Relaxed structures: Ba2CuTeO6

In Ba2CuTeO6, one Te atom in 4 was replaced by Se or Nb. All runs used one cell of 40 atoms, in which the atoms and the lattice relaxed.

Ba2CuTeO6 (I4/mmm), spin-polarized, relaxed in r2SCAN (doubtful: two programs disagree under PBEsol):
{"group": "I4/mmm", "cell": {"a": 5.601, "c": 8.674}, "sites": [["Ba", "4d", 0, 0.5, 0.25], ["Cu", "2a", 0, 0, 0], ["O", "4e", 0, 0, 0.2798], ["O", "8h", 0.247, 0.247, 0.5], ["Te", "2b", 0, 0, 0.5]]}

Ba2CuTeO6 (I4/mmm), spin-polarized, relaxed in r2SCAN+D3(BJ):
{"group": "I4/mmm", "cell": {"a": 5.589, "c": 8.599}, "sites": [["Ba", "4d", 0, 0.5, 0.25], ["Cu", "2a", 0, 0, 0], ["O", "4e", 0, 0, 0.2781], ["O", "8h", 0.247, 0.247, 0.5], ["Te", "2b", 0, 0, 0.5]]}

Ba2CuTeO6 (I4/mmm), spin-polarized, relaxed in r2SCANh:
{"group": "I4/mmm", "cell": {"a": 5.577, "c": 8.681}, "sites": [["Ba", "4d", 0, 0.5, 0.25], ["Cu", "2a", 0, 0, 0], ["O", "4e", 0, 0, 0.2813], ["O", "8h", 0.2464, 0.2464, 0.5], ["Te", "2b", 0, 0, 0.5]]}

Ba2CuTeO6 (I4/mmm), spin-polarized, relaxed in HSE06:
{"group": "I4/mmm", "cell": {"a": 5.579, "c": 8.727}, "sites": [["Ba", "4d", 0, 0.5, 0.25], ["Cu", "2a", 0, 0, 0], ["O", "4e", 0, 0, 0.2826], ["O", "8h", 0.246, 0.246, 0.5], ["Te", "2b", 0, 0, 0.5]]}

Se substituting for Te in Ba2CuTeO6 (I4/mmm), 1 in 4, spin-polarized, relaxed in r2SCAN:
{"group": "I4/mmm", "cell": {"a": 7.894, "c": 17.196}, "sites": [["Ba", "16m", 0.2462, 0.2462, 0.1232], ["Cu", "4c", 0, 0.5, 0], ["Cu", "4e", 0, 0, 0.2541], ["O", "4e", 0, 0, 0.1036], ["O", "4e", 0, 0, 0.3894], ["O", "8g", 0, 0.5, 0.1387], ["O", "8i", 0, 0.2368, 0], ["O", "8j", 0, 0.2487, 0.5], ["O", "16n", 0, 0.2526, 0.2493], ["Se", "2a", 0, 0, 0], ["Te", "2b", 0, 0, 0.5], ["Te", "4d", 0, 0.5, 0.25]]}

Se substituting for Te in Ba2CuTeO6 (I4/mmm), 1 in 4, spin-polarized, relaxed in PBEsol:
{"group": "I4/mmm", "cell": {"a": 7.901, "c": 16.809}, "sites": [["Ba", "16m", 0.2462, 0.2462, 0.1229], ["Cu", "4c", 0, 0.5, 0], ["Cu", "4e", 0, 0, 0.2536], ["O", "4e", 0, 0, 0.1074], ["O", "4e", 0, 0, 0.3857], ["O", "8g", 0, 0.5, 0.1348], ["O", "8i", 0, 0.2377, 0], ["O", "8j", 0, 0.2497, 0.5], ["O", "16n", 0, 0.251, 0.2492], ["Se", "2a", 0, 0, 0], ["Te", "2b", 0, 0, 0.5], ["Te", "4d", 0, 0.5, 0.25]]}

Se substituting for Te in Ba2CuTeO6 (I4/mmm), 1 in 4, spin-polarized, relaxed in r2SCAN+D3(BJ):
{"group": "I4/mmm", "cell": {"a": 7.876, "c": 17.05}, "sites": [["Ba", "16m", 0.2462, 0.2462, 0.1232], ["Cu", "4c", 0, 0.5, 0], ["Cu", "4e", 0, 0, 0.2539], ["O", "4e", 0, 0, 0.1045], ["O", "4e", 0, 0, 0.3886], ["O", "8g", 0, 0.5, 0.1378], ["O", "8i", 0, 0.2367, 0], ["O", "8j", 0, 0.2488, 0.5], ["O", "16n", 0, 0.2526, 0.2493], ["Se", "2a", 0, 0, 0], ["Te", "2b", 0, 0, 0.5], ["Te", "4d", 0, 0.5, 0.25]]}

Se substituting for Te in Ba2CuTeO6 (I4/mmm), 1 in 4, spin-polarized, relaxed in r2SCANh:
{"group": "I4/mmm", "cell": {"a": 7.855, "c": 17.225}, "sites": [["Ba", "16m", 0.2463, 0.2463, 0.1233], ["Cu", "4c", 0, 0.5, 0], ["Cu", "4e", 0, 0, 0.2539], ["O", "4e", 0, 0, 0.1026], ["O", "4e", 0, 0, 0.3904], ["O", "8g", 0, 0.5, 0.1395], ["O", "8i", 0, 0.2358, 0], ["O", "8j", 0, 0.2484, 0.5], ["O", "16n", 0, 0.2531, 0.2494], ["Se", "2a", 0, 0, 0], ["Te", "2b", 0, 0, 0.5], ["Te", "4d", 0, 0.5, 0.25]]}

Se substituting for Te in Ba2CuTeO6 (I4/mmm), 1 in 4, spin-polarized, relaxed in HSE06:
{"group": "I4/mmm", "cell": {"a": 7.856, "c": 17.315}, "sites": [["Ba", "16m", 0.2461, 0.2461, 0.1232], ["Cu", "4c", 0, 0.5, 0], ["Cu", "4e", 0, 0, 0.2541], ["O", "4e", 0, 0, 0.1019], ["O", "4e", 0, 0, 0.391], ["O", "8g", 0, 0.5, 0.1401], ["O", "8i", 0, 0.2346, 0], ["O", "8j", 0, 0.248, 0.5], ["O", "16n", 0, 0.2535, 0.2492], ["Se", "2a", 0, 0, 0], ["Te", "2b", 0, 0, 0.5], ["Te", "4d", 0, 0.5, 0.25]]}

Nb substituting for Te in Ba2CuTeO6 (I4/mmm), 1 in 4, spin-polarized, relaxed in r2SCAN (doubtful: two programs disagree under PBEsol):
{"group": "I4/mmm", "cell": {"a": 8.168, "c": 15.998}, "sites": [["Ba", "16m", 0.2496, 0.2496, 0.1246], ["Cu", "4c", 0, 0.5, 0], ["Cu", "4e", 0, 0, 0.2488], ["Nb", "2a", 0, 0, 0], ["O", "4e", 0, 0, 0.125], ["O", "4e", 0, 0, 0.3762], ["O", "8g", 0, 0.5, 0.1284], ["O", "8i", 0, 0.2469, 0], ["O", "8j", 0, 0.2359, 0.5], ["O", "16n", 0, 0.2625, 0.2501], ["Te", "2b", 0, 0, 0.5], ["Te", "4d", 0, 0.5, 0.25]]}

Nb substituting for Te in Ba2CuTeO6 (I4/mmm), 1 in 4, spin-polarized, relaxed in PBEsol (doubtful: two programs disagree under PBEsol):
{"group": "I4/mmm", "cell": {"a": 8.065, "c": 16.148}, "sites": [["Ba", "16m", 0.2492, 0.2492, 0.1244], ["Cu", "4c", 0, 0.5, 0], ["Cu", "4e", 0, 0, 0.2479], ["Nb", "2a", 0, 0, 0], ["O", "4e", 0, 0, 0.1231], ["O", "4e", 0, 0, 0.378], ["O", "8g", 0, 0.5, 0.129], ["O", "8i", 0, 0.2481, 0], ["O", "8j", 0, 0.2419, 0.5], ["O", "16n", 0, 0.2572, 0.2501], ["Te", "2b", 0, 0, 0.5], ["Te", "4d", 0, 0.5, 0.25]]}

Nb substituting for Te in Ba2CuTeO6 (I4/mmm), 1 in 4, spin-polarized, relaxed in r2SCAN+D3(BJ):
{"group": "I4/mmm", "cell": {"a": 8.127, "c": 15.975}, "sites": [["Ba", "16m", 0.2496, 0.2496, 0.1246], ["Cu", "4c", 0, 0.5, 0], ["Cu", "4e", 0, 0, 0.2489], ["Nb", "2a", 0, 0, 0], ["O", "4e", 0, 0, 0.1251], ["O", "4e", 0, 0, 0.3763], ["O", "8g", 0, 0.5, 0.1285], ["O", "8i", 0, 0.2476, 0], ["O", "8j", 0, 0.2366, 0.5], ["O", "16n", 0, 0.2616, 0.2501], ["Te", "2b", 0, 0, 0.5], ["Te", "4d", 0, 0.5, 0.25]]}

Nb substituting for Te in Ba2CuTeO6 (I4/mmm), 1 in 4, spin-polarized, relaxed in r2SCANh:
{"group": "I4/mmm", "cell": {"a": 8.167, "c": 15.883}, "sites": [["Ba", "16m", 0.2494, 0.2494, 0.1246], ["Cu", "4c", 0, 0.5, 0], ["Cu", "4e", 0, 0, 0.2486], ["Nb", "2a", 0, 0, 0], ["O", "4e", 0, 0, 0.1254], ["O", "4e", 0, 0, 0.3764], ["O", "8g", 0, 0.5, 0.1279], ["O", "8i", 0, 0.2466, 0], ["O", "8j", 0, 0.2342, 0.5], ["O", "16n", 0, 0.2644, 0.2501], ["Te", "2b", 0, 0, 0.5], ["Te", "4d", 0, 0.5, 0.25]]}

Nb substituting for Te in Ba2CuTeO6 (I4/mmm), 1 in 4, spin-polarized, relaxed in HSE06:
{"group": "I4/mmm", "cell": {"a": 8.204, "c": 15.828}, "sites": [["Ba", "16m", 0.249, 0.249, 0.1245], ["Cu", "4c", 0, 0.5, 0], ["Cu", "4e", 0, 0, 0.2487], ["Nb", "2a", 0, 0, 0], ["O", "4e", 0, 0, 0.1255], ["O", "4e", 0, 0, 0.3763], ["O", "8g", 0, 0.5, 0.1275], ["O", "8i", 0, 0.2449, 0], ["O", "8j", 0, 0.2327, 0.5], ["O", "16n", 0, 0.2661, 0.2501], ["Te", "2b", 0, 0, 0.5], ["Te", "4d", 0, 0.5, 0.25]]}
